Trigonal Ba3NiGaO6 from first principles

The starting structure is that of Sr3InNiO6 (R-3c), with In replaced by Ga, and Sr replaced by Ba.

Method
VASP relaxed the atoms and the lattice in PBE+U, with PBE PAW potentials (O, Ni_pv, Ga_d, Ba_sv_GW), a 520 eV cutoff, Gaussian smearing of 0.05 eV, U = 6.2 eV on Ni d and 3×3×3 k-points along the computed cell's own vectors. r2SCAN was run once at that geometry, with no U, from the same starting spins. The spins are collinear and spin–orbit coupling is left out, so no moment has an orbital part. An atom's moment is the part within a sphere round it, so the atoms' moments needn't add up to the cell's. In a test, such moments on V to Ni lay typically 0.2 to 0.4 μB from measured ordered moments. In a test, a search of spin orders like the one below ended with antiparallel spins for three in four known antiferromagnets, and with parallel ones for seven in eight ferromagnets.

Computing times, on virtual CPUs of a shared server
Method | k-points | Work | Runs | Total CPU time
PBE+U (VASP) | 3×3×3 | 1 cell of 22 atoms, relaxed | 8 | 3.3 h
r2SCAN (VASP) | 3×3×3 | 1 cell of 22 atoms, fixed geometry | 1 | 35 min
A total includes any relaxation, mostly from another method's geometry, and further runs for band edges, spin states, other properties or references, whose cells and meshes can differ.

A machine-learned potential finds that the relaxed structure, once disturbed, distorts and gains about 30 meV per atom or more. In a metal, r2SCAN tends to overstate moments. The PBE+U formation energy is against the pure elements, each relaxed by the same method but with no U on Ni. It includes the fitted corrections of Wang et al. (2021) that the Materials Project uses: −0.687 eV for each O and −2.541 eV for each Ni. In a test on known compounds, such values lay typically 0.05 eV per atom from measured enthalpies, and over 0.18 in one case of ten. It doesn't show whether the crystal is stable against other compounds.

Results
Net spin moment of the 22-atom cell: PBE+U gives 2.00 μB, r2SCAN gives 2.00 μB
Formation energy: PBE+U gives −2.370 eV/atom
Volume: PBE+U gives 15.07 Å³ per atom

In PBE+U the state given has parallel spins, and no gap or one of under 0.1 eV. Its spins started with sizes of 3 μB on Ni. The crystal was first relaxed from a start with parallel spins, and one other pattern of signs was then tried at that geometry. The first state is the one given. The other had antiparallel spins that cancel, and lay 29 meV per atom of Ni above it. An order that wasn't tried may lie lower. The relaxation kept the symmetry of the atoms and their starting spins. Any distortions of under 0.02 Å were then averaged out.

Structure
The crystal is trigonal, R-3c (No. 167, hexagonal axes), with a = 10.202 Å, c = 11.034 Å. These and the sites are of the conventional cell, and the computed one has 22 atoms.

Element | Site | Position | Spin moment in PBE+U (μB) | Spin moment in r2SCAN (μB)
O | 36f | 0.1617, 0.1401, 0.1221 | −0.07 | 0.00
Ni | 6b | 0, 0, 0 | 1.48 | 1.02
Ga | 6a | 0, 0, 1/4 | 0.00 | 0.00
Ba | 18e | 0, 0.6277, 1/4 | 0.00 | 0.00